Relaxed structures: CdGeP2

In CdGeP2, one Ge atom in 8 was replaced by Co, As or Se. All runs used one cell of 32 atoms, in which the atoms and the lattice relaxed.

CdGeP2 (I-42d), relaxed in optPBE-vdW (VASP):
{"group": "I-42d", "cell": {"a": 5.842, "c": 10.983}, "sites": [["Cd", "4a", 0, 0, 0], ["Ge", "4b", 0, 0, 0.5], ["P", "8d", 0.2173, 0.25, 0.625]]}

Co substituting for Ge in CdGeP2 (I-42d), 1 in 8, spin-polarized, relaxed in r2SCAN (our DFT code):
{"group": "I-4", "cell": {"a": 8.121, "c": 21.461}, "sites": [["Cd", "4e", 0, 0, 0.249], ["Cd", "4f", 0, 0.5, 0.5032], ["Cd", "8g", 0.2451, 0.2491, 0.6234], ["Co", "2b", 0, 0, 0.5], ["Ge", "2a", 0, 0, 0], ["Ge", "2c", 0, 0.5, 0.25], ["Ge", "2d", 0, 0.5, 0.75], ["Ge", "8g", 0.2469, 0.7517, 0.6232], ["P", "8g", 0.0155, 0.765, 0.0619], ["P", "8g", 0.0164, 0.2656, 0.3127], ["P", "8g", 0.0164, 0.2675, 0.8137], ["P", "8g", 0.0184, 0.7806, 0.5577]]}

Co substituting for Ge in CdGeP2 (I-42d), 1 in 8, spin-polarized, relaxed in PBEsol (our DFT code):
{"group": "I-4", "cell": {"a": 8.053, "c": 21.437}, "sites": [["Cd", "4e", 0, 0, 0.2487], ["Cd", "4f", 0, 0.5, 0.5041], ["Cd", "8g", 0.2457, 0.2499, 0.6234], ["Co", "2b", 0, 0, 0.5], ["Ge", "2a", 0, 0, 0], ["Ge", "2c", 0, 0.5, 0.25], ["Ge", "2d", 0, 0.5, 0.75], ["Ge", "8g", 0.2454, 0.753, 0.6227], ["P", "8g", 0.0139, 0.2634, 0.3127], ["P", "8g", 0.0141, 0.7623, 0.0616], ["P", "8g", 0.0149, 0.7833, 0.5569], ["P", "8g", 0.0156, 0.266, 0.814]]}

Co substituting for Ge in CdGeP2 (I-42d), 1 in 8, spin-polarized, relaxed in optPBE-vdW (VASP):
{"group": "I-4", "cell": {"a": 8.229, "c": 21.789}, "sites": [["Cd", "4e", 0, 0, 0.2487], ["Cd", "4f", 0, 0.5, 0.5036], ["Cd", "8g", 0.2455, 0.2492, 0.6234], ["Co", "2b", 0, 0, 0.5], ["Ge", "2a", 0, 0, 0], ["Ge", "2c", 0, 0.5, 0.25], ["Ge", "2d", 0, 0.5, 0.75], ["Ge", "8g", 0.2457, 0.7527, 0.623], ["P", "8g", 0.0156, 0.7643, 0.0618], ["P", "8g", 0.0157, 0.2649, 0.3126], ["P", "8g", 0.0165, 0.2675, 0.814], ["P", "8g", 0.0168, 0.7835, 0.5573]]}

Co substituting for Ge in CdGeP2 (I-42d), 1 in 8, spin-polarized, relaxed in r2SCAN+rVV10 (our DFT code):
{"group": "I-4", "cell": {"a": 8.095, "c": 21.36}, "sites": [["Cd", "4e", 0, 0, 0.249], ["Cd", "4f", 0, 0.5, 0.5034], ["Cd", "8g", 0.2449, 0.2491, 0.6233], ["Co", "2b", 0, 0, 0.5], ["Ge", "2a", 0, 0, 0], ["Ge", "2c", 0, 0.5, 0.25], ["Ge", "2d", 0, 0.5, 0.75], ["Ge", "8g", 0.2469, 0.7519, 0.6232], ["P", "8g", 0.0151, 0.7646, 0.0619], ["P", "8g", 0.0161, 0.2654, 0.3127], ["P", "8g", 0.0163, 0.2674, 0.8138], ["P", "8g", 0.0182, 0.7807, 0.5577]]}

As substituting for Ge in CdGeP2 (I-42d), 1 in 8, relaxed in r2SCAN (our DFT code):
{"group": "I-4", "cell": {"a": 8.169, "c": 21.745}, "sites": [["As", "2b", 0, 0, 0.5], ["Cd", "4e", 0, 0, 0.252], ["Cd", "4f", 0, 0.5, 0.001], ["Cd", "8g", 0.2488, 0.2504, 0.1254], ["Ge", "2a", 0, 0, 0], ["Ge", "2c", 0, 0.5, 0.25], ["Ge", "2d", 0, 0.5, 0.75], ["Ge", "8g", 0.2461, 0.2484, 0.8741], ["P", "8g", 0.0143, 0.2648, 0.8111], ["P", "8g", 0.017, 0.7676, 0.0626], ["P", "8g", 0.018, 0.7594, 0.5642], ["P", "8g", 0.0184, 0.268, 0.313]]}

As substituting for Ge in CdGeP2 (I-42d), 1 in 8, relaxed in PBEsol (our DFT code):
{"group": "I-4", "cell": {"a": 8.105, "c": 21.744}, "sites": [["As", "2b", 0, 0, 0.5], ["Cd", "4e", 0, 0, 0.2517], ["Cd", "4f", 0, 0.5, 0.0011], ["Cd", "8g", 0.2489, 0.2506, 0.1253], ["Ge", "2a", 0, 0, 0], ["Ge", "2c", 0, 0.5, 0.25], ["Ge", "2d", 0, 0.5, 0.75], ["Ge", "8g", 0.2463, 0.2487, 0.8741], ["P", "8g", 0.0124, 0.2631, 0.8113], ["P", "8g", 0.0153, 0.7657, 0.0626], ["P", "8g", 0.016, 0.758, 0.5639], ["P", "8g", 0.0164, 0.2659, 0.313]]}

As substituting for Ge in CdGeP2 (I-42d), 1 in 8, relaxed in optPBE-vdW (VASP):
{"group": "I-4", "cell": {"a": 8.281, "c": 22.106}, "sites": [["As", "2b", 0, 0, 0.5], ["Cd", "4e", 0, 0, 0.2518], ["Cd", "4f", 0, 0.5, 0.0008], ["Cd", "8g", 0.2483, 0.2503, 0.1254], ["Ge", "2a", 0, 0, 0], ["Ge", "2c", 0, 0.5, 0.25], ["Ge", "2d", 0, 0.5, 0.75], ["Ge", "8g", 0.2464, 0.2483, 0.874], ["P", "8g", 0.0139, 0.2644, 0.8112], ["P", "8g", 0.0167, 0.7669, 0.0625], ["P", "8g", 0.0175, 0.7592, 0.5644], ["P", "8g", 0.0176, 0.2673, 0.3129]]}

As substituting for Ge in CdGeP2 (I-42d), 1 in 8, relaxed in r2SCAN+rVV10 (our DFT code):
{"group": "I-4", "cell": {"a": 8.142, "c": 21.642}, "sites": [["As", "2b", 0, 0, 0.5], ["Cd", "4e", 0, 0, 0.2521], ["Cd", "4f", 0, 0.5, 0.0012], ["Cd", "8g", 0.2489, 0.2505, 0.1253], ["Ge", "2a", 0, 0, 0], ["Ge", "2c", 0, 0.5, 0.25], ["Ge", "2d", 0, 0.5, 0.75], ["Ge", "8g", 0.2458, 0.2485, 0.8741], ["P", "8g", 0.0139, 0.2644, 0.8111], ["P", "8g", 0.0168, 0.7675, 0.0626], ["P", "8g", 0.0179, 0.759, 0.5641], ["P", "8g", 0.0182, 0.2678, 0.3131]]}

Se substituting for Ge in CdGeP2 (I-42d), 1 in 8, relaxed in r2SCAN (our DFT code):
{"group": "I-4", "cell": {"a": 8.171, "c": 21.909}, "sites": [["Cd", "4e", 0, 0, 0.2542], ["Cd", "4f", 0, 0.5, 0.0008], ["Cd", "8g", 0.2449, 0.2493, 0.1268], ["Ge", "2a", 0, 0, 0], ["Ge", "2c", 0, 0.5, 0.25], ["Ge", "2d", 0, 0.5, 0.75], ["Ge", "8g", 0.2438, 0.2473, 0.8732], ["P", "8g", 0.0142, 0.2626, 0.8097], ["P", "8g", 0.0166, 0.7518, 0.5682], ["P", "8g", 0.0177, 0.7675, 0.0625], ["P", "8g", 0.0192, 0.2696, 0.3132], ["Se", "2b", 0, 0, 0.5]]}

Se substituting for Ge in CdGeP2 (I-42d), 1 in 8, relaxed in PBEsol (our DFT code):
{"group": "I-4", "cell": {"a": 8.106, "c": 21.894}, "sites": [["Cd", "4e", 0, 0, 0.2539], ["Cd", "4f", 0, 0.5, 0.0008], ["Cd", "8g", 0.2448, 0.2491, 0.1267], ["Ge", "2a", 0, 0, 0], ["Ge", "2c", 0, 0.5, 0.25], ["Ge", "2d", 0, 0.5, 0.75], ["Ge", "8g", 0.2442, 0.248, 0.8734], ["P", "8g", 0.0127, 0.261, 0.8099], ["P", "8g", 0.0142, 0.7511, 0.5677], ["P", "8g", 0.0161, 0.7657, 0.0625], ["P", "8g", 0.0172, 0.2676, 0.3132], ["Se", "2b", 0, 0, 0.5]]}

Se substituting for Ge in CdGeP2 (I-42d), 1 in 8, relaxed in optPBE-vdW (VASP):
{"group": "I-4", "cell": {"a": 8.284, "c": 22.248}, "sites": [["Cd", "4e", 0, 0, 0.254], ["Cd", "4f", 0, 0.5, 0.0005], ["Cd", "8g", 0.2444, 0.2493, 0.1267], ["Ge", "2a", 0, 0, 0], ["Ge", "2c", 0, 0.5, 0.25], ["Ge", "2d", 0, 0.5, 0.75], ["Ge", "8g", 0.244, 0.2475, 0.8732], ["P", "8g", 0.0138, 0.2623, 0.8098], ["P", "8g", 0.0161, 0.752, 0.5683], ["P", "8g", 0.0176, 0.7669, 0.0624], ["P", "8g", 0.0187, 0.269, 0.3132], ["Se", "2b", 0, 0, 0.5]]}

Se substituting for Ge in CdGeP2 (I-42d), 1 in 8, relaxed in r2SCAN+rVV10 (our DFT code):
{"group": "I-4", "cell": {"a": 8.143, "c": 21.81}, "sites": [["Cd", "4e", 0, 0, 0.2544], ["Cd", "4f", 0, 0.5, 0.001], ["Cd", "8g", 0.2448, 0.2493, 0.1268], ["Ge", "2a", 0, 0, 0], ["Ge", "2c", 0, 0.5, 0.25], ["Ge", "2d", 0, 0.5, 0.75], ["Ge", "8g", 0.2436, 0.2474, 0.8732], ["P", "8g", 0.0139, 0.2623, 0.8096], ["P", "8g", 0.0163, 0.7515, 0.5681], ["P", "8g", 0.0176, 0.7675, 0.0625], ["P", "8g", 0.0191, 0.2695, 0.3133], ["Se", "2b", 0, 0, 0.5]]}

Se substituting for Ge in CdGeP2 (I-42d), 1 in 8, relaxed in HSE06 (our DFT code):
{"group": "I-4", "cell": {"a": 8.167, "c": 21.941}, "sites": [["Cd", "4e", 0, 0, 0.254], ["Cd", "4f", 0, 0.5, 0.0007], ["Cd", "8g", 0.2451, 0.2491, 0.1267], ["Ge", "2a", 0, 0, 0], ["Ge", "2c", 0, 0.5, 0.25], ["Ge", "2d", 0, 0.5, 0.75], ["Ge", "8g", 0.2443, 0.2474, 0.8733], ["P", "8g", 0.0147, 0.263, 0.8098], ["P", "8g", 0.0168, 0.7533, 0.5679], ["P", "8g", 0.0178, 0.7677, 0.0625], ["P", "8g", 0.0192, 0.2697, 0.3132], ["Se", "2b", 0, 0, 0.5]]}
